Relaxed structures: PdAuSn

In PdAuSn, one Au atom in 9 was replaced by Cu or Cd. All runs used one cell of 27 atoms, in which the atoms and the lattice relaxed.

PdAuSn (I4mm), relaxed in r2SCAN:
{"group": "I4mm", "cell": {"a": 3.613, "c": 8.415}, "sites": [["Au", "2a", 0, 0, 0.6646], ["Pd", "2a", 0, 0, 0.0018], ["Sn", "2a", 0, 0, 0.3358]]}

PdAuSn (I4mm), relaxed in PBEsol:
{"group": "I4mm", "cell": {"a": 3.543, "c": 8.498}, "sites": [["Au", "2a", 0, 0, 0.6645], ["Pd", "2a", 0, 0, 0.0011], ["Sn", "2a", 0, 0, 0.3366]]}

PdAuSn (I4mm), relaxed in r2SCAN+SOC:
{"group": "I4mm", "cell": {"a": 3.615, "c": 8.37}, "sites": [["Au", "2a", 0, 0, 0.6646], ["Pd", "2a", 0, 0, 0.0024], ["Sn", "2a", 0, 0, 0.3352]]}

PdAuSn (I4mm), relaxed in HSE06:
{"group": "I4mm", "cell": {"a": 3.555, "c": 8.609}, "sites": [["Au", "2a", 0, 0, 0.6645], ["Pd", "2a", 0, 0, 0.9998], ["Sn", "2a", 0, 0, 0.3378]]}

PdAuSn (I4mm), relaxed in HISS:
{"group": "I4mm", "cell": {"a": 3.54, "c": 8.608}, "sites": [["Au", "2a", 0, 0, 0.6647], ["Pd", "2a", 0, 0, 0.9993], ["Sn", "2a", 0, 0, 0.3382]]}

Cu substituting for Au in PdAuSn (I4mm), 1 in 9, relaxed in r2SCAN:
{"group": "I4mm", "cell": {"a": 10.809, "c": 8.378}, "sites": [["Au", "8c", 0.1738, 0.1738, 0.1731], ["Au", "8d", 0, 0.3294, 0.6657], ["Cu", "2a", 0, 0, 0.6619], ["Pd", "2a", 0, 0, 0.334], ["Pd", "8c", 0.1528, 0.1528, 0.833], ["Pd", "8d", 0, 0.3389, 0.3278], ["Sn", "2a", 0, 0, 0.005], ["Sn", "8c", 0.1614, 0.1614, 0.4987], ["Sn", "8d", 0, 0.3326, 0.9966]]}

Cu substituting for Au in PdAuSn (I4mm), 1 in 9, relaxed in PBEsol:
{"group": "I4mm", "cell": {"a": 10.613, "c": 8.44}, "sites": [["Au", "8c", 0.1723, 0.1723, 0.1724], ["Au", "8d", 0, 0.331, 0.6673], ["Cu", "2a", 0, 0, 0.6625], ["Pd", "2a", 0, 0, 0.3327], ["Pd", "8c", 0.1553, 0.1553, 0.8317], ["Pd", "8d", 0, 0.3366, 0.3298], ["Sn", "2a", 0, 0, 0.003], ["Sn", "8c", 0.1627, 0.1627, 0.4979], ["Sn", "8d", 0, 0.3326, 0.9964]]}

Cu substituting for Au in PdAuSn (I4mm), 1 in 9, relaxed in r2SCAN+SOC:
{"group": "I4mm", "cell": {"a": 10.8, "c": 8.352}, "sites": [["Au", "8c", 0.1734, 0.1734, 0.1734], ["Au", "8d", 0, 0.3289, 0.6653], ["Cu", "2a", 0, 0, 0.663], ["Pd", "2a", 0, 0, 0.3343], ["Pd", "8c", 0.1536, 0.1536, 0.8333], ["Pd", "8d", 0, 0.3392, 0.3267], ["Sn", "2a", 0, 0, 0.0047], ["Sn", "8c", 0.1617, 0.1617, 0.4993], ["Sn", "8d", 0, 0.3327, 0.9966]]}

Cu substituting for Au in PdAuSn (I4mm), 1 in 9, relaxed in HSE06:
{"group": "I4mm", "cell": {"a": 10.656, "c": 8.545}, "sites": [["Au", "8c", 0.1713, 0.1713, 0.1725], ["Au", "8d", 0, 0.33, 0.6665], ["Cu", "2a", 0, 0, 0.6651], ["Pd", "2a", 0, 0, 0.3351], ["Pd", "8c", 0.157, 0.157, 0.8337], ["Pd", "8d", 0, 0.3374, 0.33], ["Sn", "2a", 0, 0, 0.0014], ["Sn", "8c", 0.1634, 0.1634, 0.4969], ["Sn", "8d", 0, 0.3328, 0.9951]]}

Cu substituting for Au in PdAuSn (I4mm), 1 in 9, relaxed in HISS:
{"group": "I4mm", "cell": {"a": 10.599, "c": 8.559}, "sites": [["Au", "8c", 0.1712, 0.1712, 0.5056], ["Au", "8d", 0, 0.3299, 0.9996], ["Cu", "2a", 0, 0, 0.9988], ["Pd", "2a", 0, 0, 0.6689], ["Pd", "8c", 0.1575, 0.1575, 0.1678], ["Pd", "8d", 0, 0.3373, 0.6641], ["Sn", "2a", 0, 0, 0.3342], ["Sn", "8c", 0.1636, 0.1636, 0.8296], ["Sn", "8d", 0, 0.3328, 0.3279]]}

Cd substituting for Au in PdAuSn (I4mm), 1 in 9, relaxed in r2SCAN:
{"group": "I4mm", "cell": {"a": 10.759, "c": 8.575}, "sites": [["Au", "8c", 0.1698, 0.1698, 0.5066], ["Au", "8d", 0, 0.3245, 0.9958], ["Cd", "2a", 0, 0, 0.006], ["Pd", "2a", 0, 0, 0.6774], ["Pd", "8c", 0.1596, 0.1596, 0.1728], ["Pd", "8d", 0, 0.3424, 0.6587], ["Sn", "2a", 0, 0, 0.3507], ["Sn", "8c", 0.1713, 0.1713, 0.8247], ["Sn", "8d", 0, 0.3346, 0.3278]]}

Cd substituting for Au in PdAuSn (I4mm), 1 in 9, relaxed in PBEsol:
{"group": "I4mm", "cell": {"a": 10.604, "c": 8.592}, "sites": [["Au", "8c", 0.1697, 0.1697, 0.1722], ["Au", "8d", 0, 0.3262, 0.6648], ["Cd", "2a", 0, 0, 0.6718], ["Pd", "2a", 0, 0, 0.3415], ["Pd", "8c", 0.1603, 0.1603, 0.8378], ["Pd", "8d", 0, 0.3399, 0.3274], ["Sn", "2a", 0, 0, 0.0149], ["Sn", "8c", 0.1708, 0.1708, 0.4905], ["Sn", "8d", 0, 0.3346, 0.9954]]}

Cd substituting for Au in PdAuSn (I4mm), 1 in 9, relaxed in r2SCAN+SOC:
{"group": "I4mm", "cell": {"a": 10.769, "c": 8.527}, "sites": [["Au", "8c", 0.1694, 0.1694, 0.1737], ["Au", "8d", 0, 0.3249, 0.6621], ["Cd", "2a", 0, 0, 0.6731], ["Pd", "2a", 0, 0, 0.344], ["Pd", "8c", 0.16, 0.16, 0.8388], ["Pd", "8d", 0, 0.3424, 0.3245], ["Sn", "2a", 0, 0, 0.0182], ["Sn", "8c", 0.1716, 0.1716, 0.4928], ["Sn", "8d", 0, 0.3345, 0.9943]]}

Cd substituting for Au in PdAuSn (I4mm), 1 in 9, relaxed in HSE06:
{"group": "I4mm", "cell": {"a": 10.628, "c": 8.738}, "sites": [["Au", "8c", 0.1713, 0.1713, 0.4943], ["Au", "8d", 0, 0.3238, 0.0024], ["Cd", "2a", 0, 0, 0.9948], ["Pd", "2a", 0, 0, 0.3262], ["Pd", "8c", 0.1593, 0.1593, 0.8245], ["Pd", "8d", 0, 0.3414, 0.3386], ["Sn", "2a", 0, 0, 0.6502], ["Sn", "8c", 0.1708, 0.1708, 0.1802], ["Sn", "8d", 0, 0.3348, 0.6721]]}

Cd substituting for Au in PdAuSn (I4mm), 1 in 9, relaxed in HISS:
{"group": "I4mm", "cell": {"a": 10.57, "c": 8.752}, "sites": [["Au", "8c", 0.1721, 0.1721, 0.4943], ["Au", "8d", 0, 0.3232, 0.0028], ["Cd", "2a", 0, 0, 0.9954], ["Pd", "2a", 0, 0, 0.3272], ["Pd", "8c", 0.1587, 0.1587, 0.8231], ["Pd", "8d", 0, 0.3418, 0.3379], ["Sn", "2a", 0, 0, 0.6499], ["Sn", "8c", 0.1709, 0.1709, 0.1816], ["Sn", "8d", 0, 0.3348, 0.6723]]}
